Computed properties of SrLi2PtPb (I4mm)

This crystal was modelled from SrMg2PtSn (I4mm) by replacing Sn by Pb, then replacing Mg by Li.

Method
The DFT code relaxed the cell in r2SCAN, with the DFT code's soft PAW datasets, plane waves to 500 eV, Gaussian smearing of 0.1 eV. A copy was also relaxed with the hybrid HSE06 and PBEsol.

Computing times, on virtual CPUs of a shared AMD EPYC server
Method | k-points | One run
r2SCAN | 9×9×9 | 46 s on 1 CPU
PBEsol | 9×9×9 | 49 s on 1 CPU
r2SCAN+SOC | 9×9×9 | 1.8 min on 1 CPU
HSE06 | 7×7×7 | 35 s on 4 CPUs
One run is the wall time to compute the 5-atom cell from scratch, at fixed geometry with those k-points, plus any analysis of its bands, orbitals and charges, which differs between methods.

A machine-learned potential finds that this structure, once disturbed, distorts and gains at least 12 meV per atom. HSE06 tends to make a metal's bands too wide and its moments too large, so a GGA is often nearer to measurement. The density of states is a broadened average over interpolated bands, and can be 20% or more from the value at the Fermi level itself.

Structure
The crystal is tetragonal (I4mm). Its primitive cell in fractional coordinates:
a, b, c = 7.325, 7.325, 4.148 Å; α, β, γ = 73.55°, 73.55°, 32.9°
Li 0.2329 0.2329 0.2671
Li 0.7329 0.7329 0.7671
Sr 0.0276 0.0276 0.9724
Pb 0.3859 0.3859 0.6141
Pt 0.601 0.601 0.399

Properties
Property | Method and value
Formation energy (eV/atom) | r2SCAN gives −0.521, HSE06 gives −0.498, PBEsol gives −0.428
Volume per atom (Å³) | r2SCAN gives 23.09, HSE06 gives 23.22, PBEsol gives 22.46
Bulk modulus (GPa) | HSE06 gives 36, PBEsol gives 38
Density of states at E_F (states/eV per atom) | r2SCAN gives 0.37, HSE06 gives 0.30, PBEsol gives 0.40
Shear modulus (GPa) | PBEsol gives 20
Debye temperature from elasticity (K) | PBEsol gives 191

It has no band gap in r2SCAN. It has none in HSE06 either.

Stability
At 0 K, r2SCAN finds no imaginary vibration at the zone centre, though the machine-learned potential MACE-MPA-0 finds a vibration that is very soft or unstable.